Computed properties of PdSc2SnO6 (P-6m2)

This crystal was derived from NiIn2SnO6 (P-6m2; itself made from InFeO3 by substitution) by replacing In by Sc, then replacing Ni by Pd.

Structure relaxed by PBEsol in the program GPAW. Relaxed separately: the machine-learned potential MACE-MPA-0.

Computing times, on virtual CPUs of a shared server
Method | k-points | One run
PBEsol (GPAW) | 11×11×3 | 2.2 min on 4 CPUs
MACE-MPA-0 | n/a | under 1 s on 1 CPU
One run is the wall time to compute the 10-atom cell from scratch, at fixed geometry with those k-points, plus any analysis of its bands, orbitals and charges, which differs between methods.

A machine-learned potential finds that this structure, once disturbed, distorts and gains at least 58 meV per atom.

The crystal is hexagonal (P-6m2). Its primitive cell in extended XYZ format, in Å:
10
Lattice="-3.527 0 0 1.7635 -3.0544 0 0 0 11.4733" pbc="T T T"
O -1.763 -1.018 5.737
O -1.763 -1.018 0
O 0 -2.036 2.049
O 0 0 7.74
O 0 -2.036 9.424
O 0 0 3.733
Pd 0 0 5.737
Sc -1.763 -1.018 3.121
Sc -1.763 -1.018 8.352
Sn 0 -2.036 0

Sc has 7 O at 2.13 to 2.62 Å; Sn has 5 O at 2.04 to 2.05 Å; Pd has 5 O at 2.00 to 2.04 Å.

At 0 K, MACE-MPA-0 finds it unstable against strain.

Formation energy (eV/atom): PBEsol gives −2.139
Volume per atom (Å³): PBEsol gives 12.36, MACE-MPA-0 gives 12.76

It has no band gap in PBEsol.